Relaxed structures from a DFT study of B on Si's site in Si2CN4 (Aea2)

They can include metastable forms and reference structures, such as a clean host or a free molecule. Learned potentials proposed many of the starting structures, and made any amorphous part.

A periodic cell (BC12N48Si23, charge -1), relaxed in DD-RSH-CAM:
84
Lattice="10.9346 0 0 5.4673 -6.963 -7.2743 5.4673 6.963 -7.2743" pbc="T T T"
C 16.421 -0.015 -14.327
N 13.461 1.154 -11.954
N 13.872 -1.193 -11.886
C 13.664 -0.019 -11.941
C 19.131 -0.003 -11.886
N 18.942 1.174 -11.887
N 19.315 -1.181 -11.839
Si 13.129 -4.151 -9.677
Si 10.391 -2.838 -9.67
Si 11.478 2.801 -9.68
Si 16.922 2.832 -9.666
Si 8.753 4.146 -9.696
Si 14.188 4.128 -9.698
Si 7.626 -4.143 -9.615
Si 15.894 -2.851 -9.623
N 10.758 -1.196 -9.468
N 16.187 -1.169 -9.481
C 10.944 -0.019 -9.479
C 16.383 0.006 -9.479
N 11.133 1.158 -9.449
N 16.573 1.188 -9.445
N 11.622 -3.78 -8.915
N 8.89 -3.199 -8.913
N 14.354 -3.211 -8.926
N 7.508 3.215 -8.93
N 12.98 3.178 -8.911
N 10.247 3.742 -8.919
N 15.701 3.809 -8.923
N 17.098 -3.755 -8.811
B 6.02 -4.106 -7.268
Si 7.661 2.846 -7.255
Si 15.879 4.292 -7.257
Si 11.458 -4.147 -7.245
Si 14.265 -2.868 -7.247
Si 8.663 -2.831 -7.249
Si 13.173 2.806 -7.24
Si 10.423 4.123 -7.25
C 5.491 -6.793 -7.113
N 5.738 -5.638 -7.118
C 8.175 0.015 -7.061
N 16.172 5.934 -7.076
N 11.138 -5.801 -7.026
N 8.408 -1.154 -7.049
N 13.932 -1.196 -7.02
C 13.729 -0.021 -7.04
N 7.947 1.189 -7.037
N 13.528 1.16 -7.022
N 10.775 5.768 -7.041
N 12.968 -3.755 -6.494
N 7.404 -3.747 -6.541
N 15.776 -3.283 -6.548
N 10.197 -3.227 -6.5
N 11.654 3.181 -6.485
N 6.169 3.293 -6.502
N 8.923 3.744 -6.484
N 14.376 3.8 -6.489
Si 7.631 -4.163 -4.899
Si 4.972 -2.859 -4.899
Si 5.987 2.827 -4.853
Si 13.142 -4.141 -4.829
Si 10.384 -2.844 -4.837
Si 11.468 2.802 -4.811
Si 8.743 4.128 -4.811
Si 14.184 4.138 -4.808
N 5.308 -1.193 -4.678
C 5.48 -0.013 -4.706
N 5.652 1.172 -4.699
N 10.718 -1.195 -4.626
C 10.923 -0.021 -4.638
N 11.126 1.154 -4.615
N 6.169 -3.78 -4.066
N 11.633 -3.761 -4.068
N 3.456 -3.203 -4.093
N 8.883 -3.243 -4.09
N 7.493 3.191 -4.073
N 4.757 3.745 -4.063
N 12.953 3.196 -4.034
N 10.24 3.734 -4.039
N 2.959 -1.177 -2.194
N 8.332 -1.197 -2.234
C 2.752 0 -2.21
C 8.167 -0.016 -2.236
N 2.557 1.173 -2.196
N 7.989 1.162 -2.206

A periodic cell (BC12N48Si23, charge +1, net moment 2 μB), relaxed in DD-RSH-CAM:
84
Lattice="10.9346 0 0 5.4673 -6.963 -7.2743 5.4673 6.963 -7.2743" pbc="T T T"
C 16.429 -0.024 -14.323
N 13.443 1.145 -12.003
C 13.664 -0.024 -11.948
C 19.131 0.002 -11.884
N 18.957 1.181 -11.899
N 13.89 -1.193 -11.85
N 19.304 -1.176 -11.824
Si 7.711 -4.201 -9.673
Si 13.112 -4.173 -9.697
Si 10.391 -2.829 -9.671
Si 15.831 -2.786 -9.681
Si 11.485 2.78 -9.653
Si 16.923 2.837 -9.673
Si 8.753 4.115 -9.675
Si 14.188 4.134 -9.702
C 10.942 -0.027 -9.456
N 10.732 -1.2 -9.44
N 16.3 -1.207 -9.39
C 16.441 -0.009 -9.442
N 11.157 1.143 -9.429
N 16.584 1.168 -9.45
N 11.62 -3.778 -8.917
N 8.874 -3.218 -8.911
N 14.352 -3.214 -8.932
N 7.501 3.2 -8.929
N 12.987 3.184 -8.91
N 10.248 3.729 -8.914
N 15.704 3.807 -8.927
N 17.108 -3.746 -8.796
Si 11.453 -4.17 -7.253
Si 14.167 -2.801 -7.285
Si 7.657 2.835 -7.252
Si 15.877 4.298 -7.269
B 6.081 -4.142 -7.222
Si 8.685 -2.82 -7.244
Si 13.173 2.84 -7.24
Si 10.418 4.123 -7.246
C 5.457 -6.756 -7.144
N 5.666 -5.577 -7.134
N 8.413 -1.159 -7.054
C 8.162 0.008 -7.056
N 16.174 5.981 -7.128
N 11.174 -5.813 -7.018
N 14.013 -1.157 -7.028
C 13.768 0.021 -7.038
N 7.905 1.175 -7.024
N 13.541 1.185 -7.008
N 10.752 5.766 -7.039
N 7.39 -3.727 -6.54
N 12.975 -3.74 -6.494
N 15.766 -3.288 -6.531
N 10.2 -3.244 -6.5
N 11.655 3.184 -6.484
N 6.168 3.319 -6.507
N 8.918 3.732 -6.486
N 14.379 3.829 -6.494
Si 7.636 -4.17 -4.883
Si 5.978 2.842 -4.864
Si 13.134 -4.148 -4.822
Si 4.978 -2.838 -4.787
Si 10.38 -2.845 -4.838
N 5.336 -1.201 -4.765
C 5.484 -0.009 -4.758
Si 11.465 2.784 -4.825
Si 8.729 4.129 -4.825
Si 14.186 4.157 -4.813
N 5.63 1.17 -4.732
N 10.717 -1.199 -4.636
C 10.92 -0.026 -4.636
N 11.127 1.15 -4.594
N 11.632 -3.764 -4.072
N 3.452 -3.207 -4.085
N 8.877 -3.244 -4.093
N 7.481 3.19 -4.083
N 4.748 3.741 -4.058
N 6.168 -3.799 -4.049
N 12.957 3.187 -4.045
N 10.236 3.726 -4.045
N 2.974 -1.195 -2.202
N 8.345 -1.193 -2.237
C 2.713 -0.038 -2.203
C 8.178 -0.015 -2.235
N 2.448 1.128 -2.166
N 8.007 1.166 -2.196

A periodic cell (BC12N48Si23, net moment 1 μB), relaxed in HSE06:
84
Lattice="10.9346 0 0 5.4673 -6.963 -7.2743 5.4673 6.963 -7.2743" pbc="T T T"
C 16.441 -0.018 -14.319
C 10.898 -0.138 -14.195
N 13.499 1.217 -12.112
C 13.671 0.036 -12.011
N 19.276 -1.225 -11.898
N 13.841 -1.147 -11.879
C 19.122 -0.036 -11.887
N 18.966 1.154 -11.833
Si 13.145 -4.161 -9.704
Si 10.421 -2.843 -9.707
Si 15.856 -2.787 -9.664
Si 11.453 2.802 -9.711
Si 16.949 2.832 -9.698
Si 14.175 4.113 -9.706
Si 8.748 4.181 -9.726
Si 7.624 -4.106 -9.599
N 10.805 -1.211 -9.49
N 16.09 -1.125 -9.466
C 10.946 -0.021 -9.504
C 16.361 0.039 -9.462
N 11.087 1.17 -9.471
N 16.622 1.208 -9.409
N 7.516 3.242 -8.954
N 11.634 -3.804 -8.945
N 8.918 -3.18 -8.94
N 14.352 -3.207 -8.947
N 12.961 3.15 -8.94
N 10.243 3.778 -8.949
N 15.693 3.756 -8.944
N 17.12 -3.575 -8.782
Si 11.492 -4.165 -7.269
B 6.122 -3.513 -7.307
Si 14.25 -2.867 -7.274
Si 8.767 -2.773 -7.283
Si 13.089 2.749 -7.27
Si 7.696 2.85 -7.288
Si 15.818 4.016 -7.256
Si 10.409 4.139 -7.269
N 8.532 -1.117 -7.07
C 8.313 0.058 -7.085
N 8.113 1.238 -7.056
N 5.663 -5.928 -6.975
N 11.134 -5.795 -7.013
N 13.841 -1.245 -6.99
C 13.64 -0.066 -7.041
N 13.429 1.116 -7.044
N 10.818 5.757 -7.025
N 5.185 5.636 -6.78
N 7.412 -3.575 -6.573
N 15.824 -3.146 -6.583
N 13.022 -3.828 -6.521
N 10.251 -3.22 -6.515
N 6.167 3.147 -6.529
N 11.599 3.149 -6.499
N 14.325 3.671 -6.493
N 8.888 3.824 -6.513
Si 7.623 -4.104 -4.939
Si 4.964 -2.829 -4.882
Si 13.151 -4.174 -4.842
Si 10.396 -2.84 -4.844
Si 6.012 2.801 -4.843
Si 11.447 2.801 -4.814
Si 14.173 4.094 -4.818
Si 8.737 4.179 -4.834
N 5.324 -1.201 -4.592
N 10.748 -1.205 -4.589
C 5.501 -0.017 -4.62
C 10.909 -0.016 -4.601
N 5.681 1.169 -4.592
N 11.067 1.172 -4.564
N 6.156 -3.791 -4.103
N 11.635 -3.785 -4.1
N 3.444 -3.19 -4.126
N 8.873 -3.21 -4.11
N 7.513 3.206 -4.097
N 4.769 3.737 -4.1
N 10.242 3.784 -4.066
N 12.943 3.167 -4.029
N 8.368 -1.214 -2.153
N 2.93 -1.144 -2.217
C 2.691 0.034 -2.173
C 8.197 -0.027 -2.213
N 8.027 1.159 -2.222
N 2.446 1.204 -2.083

A periodic cell (BC12N48Si23, net moment 1 μB), relaxed in DD-RSH-CAM:
84
Lattice="10.9346 0 0 5.4673 -6.963 -7.2743 5.4673 6.963 -7.2743" pbc="T T T"
C 16.435 -0.01 -14.34
C 10.859 -0.176 -14.191
N 13.464 1.206 -12.094
C 13.667 0.034 -12.019
N 19.31 -1.209 -11.918
N 13.87 -1.14 -11.919
C 19.125 -0.03 -11.91
N 18.937 1.148 -11.869
Si 13.15 -4.156 -9.69
Si 10.422 -2.835 -9.696
Si 15.867 -2.791 -9.652
Si 11.453 2.81 -9.701
Si 16.948 2.825 -9.696
Si 14.179 4.118 -9.698
Si 8.741 4.177 -9.712
Si 7.629 -4.108 -9.586
N 10.765 -1.19 -9.504
N 16.108 -1.127 -9.488
C 10.943 -0.012 -9.519
C 16.373 0.031 -9.492
N 11.121 1.167 -9.496
N 16.629 1.194 -9.457
N 11.65 -3.772 -8.927
N 8.932 -3.203 -8.921
N 14.369 -3.219 -8.932
N 7.504 3.247 -8.936
N 12.95 3.184 -8.924
N 15.681 3.719 -8.93
N 10.23 3.76 -8.932
N 17.135 -3.559 -8.761
Si 11.498 -4.158 -7.261
B 6.129 -3.487 -7.291
Si 14.257 -2.852 -7.268
Si 8.768 -2.778 -7.274
Si 7.697 2.835 -7.276
Si 13.086 2.757 -7.261
Si 10.405 4.145 -7.26
Si 15.819 3.976 -7.247
N 8.535 -1.119 -7.091
C 13.63 -0.055 -7.073
C 8.309 0.047 -7.104
N 13.404 1.116 -7.072
N 8.098 1.218 -7.082
N 11.171 -5.8 -7.042
N 13.85 -1.223 -7.036
N 10.768 5.779 -7.05
N 5.592 -5.968 -6.949
N 5.185 5.6 -6.805
N 7.412 -3.564 -6.552
N 15.828 -3.126 -6.567
N 13.02 -3.796 -6.506
N 10.246 -3.234 -6.499
N 6.174 3.129 -6.512
N 11.61 3.182 -6.482
N 14.333 3.644 -6.472
N 8.897 3.795 -6.498
Si 7.624 -4.105 -4.924
Si 4.967 -2.816 -4.867
Si 13.156 -4.167 -4.835
Si 10.399 -2.834 -4.835
Si 6.014 2.798 -4.826
Si 11.45 2.807 -4.806
Si 14.177 4.099 -4.807
Si 8.737 4.173 -4.826
N 5.297 -1.182 -4.586
N 10.723 -1.188 -4.612
C 5.496 -0.01 -4.606
C 10.916 -0.012 -4.625
N 5.697 1.165 -4.581
N 11.106 1.165 -4.6
N 6.167 -3.759 -4.085
N 11.648 -3.758 -4.086
N 3.455 -3.204 -4.107
N 8.885 -3.225 -4.096
N 7.506 3.223 -4.077
N 4.766 3.728 -4.083
N 12.934 3.196 -4.009
N 10.233 3.763 -4.047
N 8.411 -1.195 -2.187
N 2.929 -1.143 -2.226
C 2.685 0.027 -2.19
C 8.211 -0.019 -2.23
N 8.011 1.156 -2.232
N 2.434 1.19 -2.117
